Relaxed structures: Ir5Co7

In Ir5Co7, every Co atom was replaced by Al, Ni or Ru. Each began in the structure of Ir5Co7, and the atoms and the lattice relaxed within its symmetry.

Ir5Ru7 (P3m1), relaxed in PBEsol:
{"group": "P3m1", "cell": {"a": 2.709, "c": 25.733}, "sites": [["Ir", "1a", 0, 0, 0.1253], ["Ir", "1a", 0, 0, 0.4561], ["Ir", "1a", 0, 0, 0.9584], ["Ir", "1c", "2/3", "1/3", 0.5428], ["Ir", "1c", "2/3", "1/3", 0.7092], ["Ru", "1a", 0, 0, 0.2912], ["Ru", "1a", 0, 0, 0.6254], ["Ru", "1a", 0, 0, 0.7931], ["Ru", "1c", "2/3", "1/3", 0.0419], ["Ru", "1c", "2/3", "1/3", 0.2096], ["Ru", "1c", "2/3", "1/3", 0.3728], ["Ru", "1c", "2/3", "1/3", 0.8743]]}

Ir5Al7 (P3m1), held on the lattice of Ir5Co7, relaxed in PBEsol:
{"group": "P3m1", "cell": {"a": 2.627, "c": 24.504}, "sites": [["Al", "1a", 0, 0, 0.2893], ["Al", "1a", 0, 0, 0.6287], ["Al", "1a", 0, 0, 0.7913], ["Al", "1c", "2/3", "1/3", 0.0396], ["Al", "1c", "2/3", "1/3", 0.2024], ["Al", "1c", "2/3", "1/3", 0.3767], ["Al", "1c", "2/3", "1/3", 0.8772], ["Ir", "1a", 0, 0, 0.1208], ["Ir", "1a", 0, 0, 0.4562], ["Ir", "1a", 0, 0, 0.9584], ["Ir", "1c", "2/3", "1/3", 0.5493], ["Ir", "1c", "2/3", "1/3", 0.7099]]}
